Relaxed structures: Ba2Ag6In

Films of Ba2Ag6In were cut with (10-10) or (10-11) faces. Each has the bulk's composition, and bare surfaces. Indices refer to the conventional cell of the ordered crystal (P-3m1). The in-plane lattice was held at the bulk's, and all atoms relaxed.

The (10-10) surface of Ba2Ag6In (P-3m1), 10.9 Å film, relaxed in r2SCAN (VASP):
18
Lattice="6.3196 0 0 0 6.4064 0 0 0 22.3715" pbc="T T F"
Ba 5.244 0 6.408
Ag 4.032 3.203 7.152
Ag 2.008 1.379 7.344
Ag 2.008 5.027 7.344
In 0.125 3.203 8.438
Ag 4.15 1.427 9.378
Ag 4.15 4.979 9.378
Ba 0.965 0 10.249
Ag 2.202 3.203 10.513
Ag 4.117 0 11.859
Ba 5.355 3.203 12.122
Ag 2.17 1.776 12.994
Ag 2.17 4.63 12.994
In 6.195 0 13.934
Ag 4.312 1.824 15.027
Ag 4.312 4.583 15.027
Ag 2.288 0 15.22
Ba 1.075 3.203 15.963

The (10-10) surface of Ba2Ag6In (P-3m1), 10.9 Å film, relaxed in PBEsol (GPAW):
18
Lattice="6.2748 0 0 0 6.284 0 0 0 22.3715" pbc="T T F"
Ba 5.217 0 6.475
Ag 4.027 3.142 7.18
Ag 2 1.369 7.413
Ag 2 4.915 7.413
In 0.121 3.142 8.494
Ag 4.121 1.406 9.396
Ag 4.121 4.878 9.396
Ba 0.956 0 10.274
Ag 2.188 3.142 10.518
Ag 4.087 0 11.854
Ba 5.319 3.142 12.097
Ag 2.154 1.736 12.976
Ag 2.154 4.548 12.976
In 6.154 0 13.877
Ag 4.275 1.773 14.958
Ag 4.275 4.511 14.958
Ag 2.248 0 15.192
Ba 1.058 3.142 15.897

The (10-11) surface of Ba2Ag6In (P-3m1), 8.2 Å film, relaxed in r2SCAN (VASP):
18
Lattice="6.4064 0 0 -3.2032 8.4093 0 0 0 21.0496" pbc="T T F"
Ag 1.817 0.837 6.837
Ag 4.589 0.837 6.837
Ba 3.203 6.602 7.466
In 0 4.662 8.532
Ag 0 1.825 8.638
Ag 0 7.46 8.58
Ba 3.203 2.854 9.135
Ag 1.431 0.187 10.525
Ag 4.976 0.187 10.525
Ag -1.773 5.8 10.525
Ag 1.773 5.8 10.525
Ba 0 3.133 11.915
Ag 3.203 4.162 12.411
In 3.203 1.325 12.517
Ag 0 6.936 12.469
Ba 3.203 7.795 13.584
Ag -1.386 5.149 14.212
Ag 1.386 5.149 14.212

The (10-11) surface of Ba2Ag6In (P-3m1), 8.2 Å film, relaxed in PBEsol (GPAW):
18
Lattice="6.284 0 0 -3.142 8.306 0 0 0 21.0496" pbc="T T F"
Ag 1.766 0.807 6.88
Ag 4.518 0.807 6.88
Ba 3.142 6.499 7.508
In 0 4.577 8.547
Ag 0 7.347 8.608
Ag 0 1.786 8.688
Ba 3.142 2.807 9.143
Ag 1.416 0.183 10.533
Ag 4.868 0.183 10.533
Ag -1.726 5.731 10.516
Ag 1.726 5.731 10.516
Ba 0 3.106 11.906
Ag 3.142 4.127 12.361
Ag 0 6.872 12.442
In 3.142 1.336 12.502
Ba 3.142 7.721 13.542
Ag -1.376 5.107 14.17
Ag 1.376 5.107 14.17
